Relaxed structures: Mo3GeSi5

Films of Mo3GeSi5 with (010) faces were cut to different thicknesses. Each has the bulk's composition, and bare surfaces. Indices refer to the conventional cell of the ordered crystal (Imm2). On the tetragonal axes of the simpler crystal in which Si and Ge aren't told apart, (010) is of the type {100}. The in-plane lattice was held at the bulk's, and all atoms relaxed.

Mo3GeSi5 (Imm2), relaxed in r2SCAN:
{"group": "Imm2", "cell": {"a": 3.222, "b": 9.671, "c": 7.878}, "sites": [["Ge", "2a", 0, 0, 0.6659], ["Mo", "2a", 0, 0, 0.0023], ["Mo", "4d", 0, 0.3317, 0.9974], ["Si", "2a", 0, 0, 0.3327], ["Si", "4d", 0, 0.3296, 0.3382], ["Si", "4d", 0, 0.3336, 0.664]]}

Mo3GeSi5 (Imm2), relaxed in PBEsol:
{"group": "Imm2", "cell": {"a": 3.209, "b": 9.632, "c": 7.878}, "sites": [["Ge", "2a", 0, 0, 0.666], ["Mo", "2a", 0, 0, 0.0023], ["Mo", "4d", 0, 0.3317, 0.9975], ["Si", "2a", 0, 0, 0.3326], ["Si", "4d", 0, 0.3299, 0.3378], ["Si", "4d", 0, 0.3335, 0.6642]]}

The (010) surface of Mo3GeSi5 (Imm2), 4.8 Å film, relaxed in r2SCAN:
9
Lattice="3.2217 0 0 0 7.8784 0 0 0 16.2761" pbc="T T F"
Mo 0 0.042 6.641
Si 0 2.56 6.641
Si 0 5.281 6.574
Si 1.611 1.315 8.138
Mo 1.611 3.925 8.138
Ge 1.611 6.569 8.138
Mo 0 0.042 9.635
Si 0 2.56 9.635
Si 0 5.281 9.703

The (010) surface of Mo3GeSi5 (Imm2), 4.8 Å film, relaxed in PBEsol:
9
Lattice="3.2086 0 0 0 7.8776 0 0 0 16.2761" pbc="T T F"
Si 0 2.563 6.627
Si 0 5.28 6.566
Mo 0 0.04 6.651
Si 1.604 1.323 8.138
Mo 1.604 3.923 8.138
Ge 1.604 6.559 8.138
Mo 0 0.04 9.625
Si 0 2.563 9.649
Si 0 5.28 9.71

The (010) surface of Mo3GeSi5 (Imm2), 9.6 Å film, relaxed in r2SCAN:
18
Lattice="3.2217 0 0 0 7.8784 0 0 0 21.0919" pbc="T T F"
Si 0 5.275 6.54
Mo 0 0.054 6.641
Si 0 2.557 6.63
Si 1.611 1.316 8.107
Mo 1.611 3.926 8.146
Ge 1.611 6.567 8.1
Si 0 2.632 9.734
Mo 0 0.014 9.785
Si 0 5.234 9.765
Si 1.611 1.295 11.327
Mo 1.611 3.953 11.307
Si 1.611 6.571 11.358
Mo 0 7.865 12.946
Ge 0 2.628 12.992
Si 0 5.255 12.985
Mo 1.611 3.993 14.451
Si 1.611 6.496 14.462
Si 1.611 1.335 14.552

The (010) surface of Mo3GeSi5 (Imm2), 9.6 Å film, relaxed in PBEsol:
18
Lattice="3.2086 0 0 0 7.8776 0 0 0 21.0919" pbc="T T F"
Si 0 5.282 6.544
Si 0 2.555 6.624
Mo 0 0.049 6.661
Si 1.604 1.32 8.123
Ge 1.604 6.561 8.116
Mo 1.604 3.925 8.159
Si 0 2.63 9.735
Mo 0 0.014 9.787
Si 0 5.235 9.764
Si 1.604 1.296 11.328
Mo 1.604 3.953 11.305
Si 1.604 6.568 11.357
Mo 0 7.864 12.933
Ge 0 2.622 12.976
Si 0 5.259 12.969
Mo 1.604 3.988 14.431
Si 1.604 1.343 14.548
Si 1.604 6.494 14.468

The (010) surface of Mo3GeSi5 (Imm2), 14.4 Å film, relaxed in r2SCAN:
27
Lattice="3.2217 0 0 0 7.8784 0 0 0 25.9077" pbc="T T F"
Si 0 5.252 6.527
Mo 0 0.06 6.622
Si 0 2.574 6.615
Si 1.611 1.319 8.087
Mo 1.611 3.927 8.149
Ge 1.611 6.567 8.079
Si 0 2.633 9.731
Mo 0 0.014 9.773
Si 0 5.232 9.765
Si 1.611 1.279 11.309
Mo 1.611 3.958 11.328
Si 1.611 6.583 11.344
Ge 0 2.63 12.954
Si 0 5.259 12.954
Mo 0 7.859 12.954
Si 1.611 1.279 14.599
Mo 1.611 3.958 14.58
Si 1.611 6.583 14.563
Mo 0 0.014 16.135
Si 0 5.232 16.143
Si 0 2.633 16.177
Si 1.611 1.319 17.821
Mo 1.611 3.927 17.759
Ge 1.611 6.567 17.828
Mo 0 0.06 19.285
Si 0 2.574 19.292
Si 0 5.252 19.381

The (010) surface of Mo3GeSi5 (Imm2), 14.4 Å film, relaxed in PBEsol:
27
Lattice="3.2086 0 0 0 7.8776 0 0 0 25.9077" pbc="T T F"
Si 0 5.26 6.54
Si 0 2.573 6.617
Mo 0 0.055 6.654
Si 1.604 1.325 8.114
Ge 1.604 6.56 8.105
Mo 1.604 3.926 8.173
Si 0 2.631 9.742
Mo 0 0.014 9.784
Si 0 5.233 9.772
Si 1.604 1.282 11.318
Mo 1.604 3.957 11.335
Si 1.604 6.579 11.351
Ge 0 2.628 12.954
Si 0 5.258 12.954
Mo 0 7.858 12.954
Si 1.604 1.282 14.589
Mo 1.604 3.957 14.573
Si 1.604 6.579 14.557
Mo 0 0.014 16.124
Si 0 5.233 16.136
Si 0 2.631 16.166
Mo 1.604 3.926 17.735
Si 1.604 1.325 17.794
Ge 1.604 6.56 17.802
Mo 0 0.055 19.254
Si 0 2.573 19.291
Si 0 5.26 19.368

The (010) surface of Mo3GeSi5 (Imm2), 19.3 Å film, relaxed in r2SCAN:
36
Lattice="3.2217 0 0 0 7.8784 0 0 0 30.7236" pbc="T T F"
Si 0 5.25 6.517
Mo 0 0.059 6.616
Si 0 2.576 6.604
Si 1.611 1.32 8.078
Mo 1.611 3.927 8.143
Ge 1.611 6.566 8.069
Si 0 2.633 9.72
Mo 0 0.014 9.765
Si 0 5.233 9.753
Si 1.611 1.278 11.299
Mo 1.611 3.959 11.319
Si 1.611 6.585 11.335
Ge 0 2.63 12.939
Si 0 5.259 12.936
Mo 0 7.86 12.952
Si 1.611 1.278 14.595
Mo 1.611 3.958 14.573
Si 1.611 6.582 14.556
Si 0 5.217 16.128
Mo 0 0.019 16.151
Si 0 2.643 16.167
Si 1.611 1.32 17.787
Mo 1.611 3.921 17.772
Ge 1.611 6.569 17.785
Mo 0 0.02 19.405
Si 0 2.646 19.389
Si 0 5.217 19.424
Si 1.611 1.293 20.97
Mo 1.611 3.953 20.958
Si 1.611 6.572 21.004
Si 0 5.259 22.646
Mo 0 7.866 22.581
Ge 0 2.627 22.654
Mo 1.611 3.999 24.107
Si 1.611 6.516 24.119
Si 1.611 1.311 24.207

The (010) surface of Mo3GeSi5 (Imm2), 19.3 Å film, relaxed in PBEsol:
36
Lattice="3.2086 0 0 0 7.8776 0 0 0 30.7236" pbc="T T F"
Si 0 5.259 6.542
Si 0 2.573 6.619
Mo 0 0.055 6.656
Si 1.604 1.324 8.114
Ge 1.604 6.56 8.106
Mo 1.604 3.926 8.175
Si 0 2.631 9.741
Mo 0 0.014 9.787
Si 0 5.234 9.771
Si 1.604 1.28 11.318
Mo 1.604 3.958 11.336
Si 1.604 6.581 11.351
Ge 0 2.628 12.948
Si 0 5.259 12.946
Mo 0 7.859 12.962
Si 1.604 1.281 14.595
Mo 1.604 3.958 14.575
Si 1.604 6.579 14.559
Mo 0 0.019 16.149
Si 0 5.22 16.129
Si 0 2.64 16.164
Si 1.604 1.32 17.777
Mo 1.604 3.92 17.762
Ge 1.604 6.567 17.775
Mo 0 0.019 19.388
Si 0 2.643 19.373
Si 0 5.219 19.405
Mo 1.604 3.953 20.936
Si 1.604 1.295 20.953
Si 1.604 6.57 20.983
Mo 0 7.864 22.549
Ge 0 2.621 22.618
Si 0 5.263 22.609
Mo 1.604 3.993 24.067
Si 1.604 6.512 24.104
Si 1.604 1.32 24.181
